Computed properties of CdAgPO4 (I-4)

CdAgPO4 was modelled from CaAgAsO4 (I-4) by replacing As by P, then replacing Ca by Cd.

Method
The geometry is from r2SCAN (our DFT code, 500 eV cutoff) under symmetry constraints. Single-point runs followed with the hybrid HSE06 (VASP). Values from PBEsol (our DFT code) follow a separate relaxation.

Computing times, on virtual CPUs of a shared AMD EPYC server
Method | k-points | One run
r2SCAN (our DFT code) | 6×6×6 | 57 s on 1 CPU
PBEsol (our DFT code) | 6×6×6 | 24 s on 1 CPU
r2SCAN+D3(BJ) (our DFT code) | 6×6×6 | 37 s on 1 CPU
HLE17 (VASP) | 6×6×6 | not given
PBE0 (VASP) | 3×3×3 | not given
HSE06 (VASP) | 3×3×3 | not given
RPA@r2SCAN (VASP) | n/a | not given
One run is the wall time to compute the 7-atom cell from scratch, at fixed geometry with those k-points, plus any analysis of its bands, orbitals and charges, which differs between methods. The RPA's time for a cell covers about twenty starts of its program, on the primitive cell and several k-meshes, which count as one run.

The formation energy's elemental references include orthorhombic P.

Structure
The crystal is tetragonal (I-4). Its primitive cell in extended XYZ format, in Å:
7
Lattice="-2.726 2.726 3.7187 2.726 -2.726 3.7187 2.726 2.726 -3.7187" pbc="T T T"
O 1.744 -0.829 2.718
O 1.897 0.982 1.001
O 0.982 3.555 -1.001
O 0.829 1.744 4.719
Cd 0 0 3.719
P 2.726 0 1.859
Ag 0 0 0

Cd has 4 O at 2.17 Å; Ag has 4 O at 2.36 Å; P has 4 O at 1.55 Å.

Stability
At 0 K, r2SCAN finds no imaginary vibration at the zone centre. The RPA's numerical error is about 5 meV per atom in a crystal with a clear gap and 15 in one without, or at times three times that, so it doesn't resolve smaller differences. In RPA@r2SCAN (VASP), at the r2SCAN geometry, this crystal's formation energy from the elements is −1.665 eV/atom.

Properties
Band gap (eV): r2SCAN gives 1.73, HSE06 gives 3.05, PBEsol gives 1.21
Formation energy (eV/atom): r2SCAN gives −1.687, PBEsol gives −1.531
Volume per atom (Å³): r2SCAN gives 15.79, PBEsol gives 15.59
Mean static permittivity: r2SCAN gives 7.4, PBEsol gives 8.1
Bulk modulus (GPa): PBEsol gives 65
Harmonic-mean electron mass (m_e): r2SCAN gives 0.425, PBEsol gives 0.397

In r2SCAN the gap is indirect; the valence edge is mainly Ag d and O p; the conduction edge is mainly Ag s, Cd s and O s.